Magnetic moments of LaNiGe2O7 (Cmme)

The starting structure is that of GdMnGe2O7 (Cmme), with Mn replaced by Ni, and Gd replaced by La.

VASP relaxed the atoms and the lattice in PBE+U, with PBE PAW potentials (O, Ni_pv, Ge_d, La), a 520 eV cutoff, Gaussian smearing of 0.05 eV, U = 6.2 eV on Ni d and 3×3×5 k-points along the computed cell's own vectors. r2SCAN was run once at that geometry, with no U, from the same starting spins. The spins are collinear and spin–orbit coupling is left out, so no moment has an orbital part. An atom's moment is the part within a sphere round it, so the atoms' moments needn't add up to the cell's. In a test, such moments on V to Ni lay typically 0.2 to 0.4 μB from measured ordered moments. In a test, a search of spin orders like the one below ended with antiparallel spins for three in four known antiferromagnets, and with parallel ones for seven in eight ferromagnets.

Computing times, on virtual CPUs of a shared server
Method | k-points | Work | Runs | Total CPU time
PBE+U (VASP) | 3×3×5 | 1 cell of 22 atoms, relaxed | 8 | 5.6 h
r2SCAN (VASP) | 3×3×5 | 1 cell of 22 atoms, fixed geometry | 1 | 51 min
A total includes any relaxation, mostly from another method's geometry, and further runs for band edges, spin states, other properties or references, whose cells and meshes can differ.

In a metal, r2SCAN tends to overstate moments. The PBE+U formation energy is against the pure elements, each relaxed by the same method but with no U on Ni. It includes the fitted corrections of Wang et al. (2021) that the Materials Project uses: −0.687 eV for each O and −2.541 eV for each Ni. In a test on known compounds, such values lay typically 0.05 eV per atom from measured enthalpies, and over 0.18 in one case of ten. It doesn't show whether the crystal is stable against other compounds.

The crystal is orthorhombic, Cmme (No. 67), with a = 7.977 Å, b = 14.557 Å, c = 4.765 Å. These and the sites are of the conventional cell, and the computed one has 22 atoms.

Element | Site | Position | Spin moment in PBE+U (μB) | Spin moment in r2SCAN (μB)
O | 4g | 0, 1/4, 0.2841 | 0.04 | 0.07
O | 16o | 0.3300, 0.1468, 0.2582 | 0.22 | 0.24
O | 8m | 0, 0.0538, 0.2586 | 0.04 | 0.02
Ni | 4e | 1/4, 1/4, 0 | 1.83 | 1.82
Ge | 8m | 0, 0.1441, 0.4994 | 0.00 | −0.01
La | 4a | 1/4, 0, 0 | 0.00 | 0.00

Net spin moment of the 22-atom cell: PBE+U gives 6.00 μB, r2SCAN gives 6.00 μB
Formation energy: PBE+U gives −2.268 eV/atom
Volume: PBE+U gives 12.58 Å³ per atom

In PBE+U the state given has parallel spins, and no gap or one of under 0.1 eV. Its spins started with sizes of 3 μB on Ni. The crystal was first relaxed from a start with parallel spins, and one other pattern of signs was then tried at that geometry. The first state is the one given. The other had antiparallel spins that cancel, and lay 89 meV per atom of Ni above it. An order that wasn't tried may lie lower. The relaxation kept the symmetry of the atoms and their starting spins. Any distortions of under 0.02 Å were then averaged out.